Relaxed structures: Cr3Fe3Sn2

A uniaxial stress strained Cr3Fe3Sn2 along [0001]. Positive strain is tensile. The atoms and the rest of the lattice relaxed, so that the only stress is the imposed one.

Cr3Fe3Sn2 (P-6m2), -2% uniaxial strain along [0001], spin-polarized, relaxed in PBE (VASP):
{"group": "P-6m2", "cell": {"a": 5.533, "c": 4.26}, "sites": [["Cr", "3k", 0.2775, 0.1388, 0.5], ["Fe", "3j", 0.1482, 0.2964, 0], ["Sn", "1d", "1/3", "2/3", 0.5], ["Sn", "1e", "2/3", "1/3", 0]]}

Cr3Fe3Sn2 (P-6m2), -1% uniaxial strain along [0001], spin-polarized, relaxed in PBE (VASP):
{"group": "P-6m2", "cell": {"a": 5.516, "c": 4.304}, "sites": [["Cr", "3k", 0.2779, 0.139, 0.5], ["Fe", "3j", 0.1485, 0.297, 0], ["Sn", "1d", "1/3", "2/3", 0.5], ["Sn", "1e", "2/3", "1/3", 0]]}

Cr3Fe3Sn2 (P-6m2), +1% uniaxial strain along [0001], spin-polarized, relaxed in PBE (VASP):
{"group": "P-6m2", "cell": {"a": 5.485, "c": 4.391}, "sites": [["Cr", "3k", 0.2787, 0.1393, 0.5], ["Fe", "3j", 0.1491, 0.2982, 0], ["Sn", "1d", "1/3", "2/3", 0.5], ["Sn", "1e", "2/3", "1/3", 0]]}

Cr3Fe3Sn2 (P-6m2), +2% uniaxial strain along [0001], spin-polarized, relaxed in PBE (VASP):
{"group": "P-6m2", "cell": {"a": 5.472, "c": 4.434}, "sites": [["Cr", "3k", 0.279, 0.1395, 0.5], ["Fe", "3j", 0.1494, 0.2988, 0], ["Sn", "1d", "1/3", "2/3", 0.5], ["Sn", "1e", "2/3", "1/3", 0]]}

Cr3Fe3Sn2 (P-6m2), +2% uniaxial strain along [0001], other dimensions held, spin-polarized, relaxed in PBE (VASP):
{"group": "P-6m2", "cell": {"a": 5.5, "c": 4.434}, "sites": [["Cr", "3k", 0.2771, 0.1386, 0.5], ["Fe", "3j", 0.1487, 0.2974, 0], ["Sn", "1d", "1/3", "2/3", 0.5], ["Sn", "1e", "2/3", "1/3", 0]]}
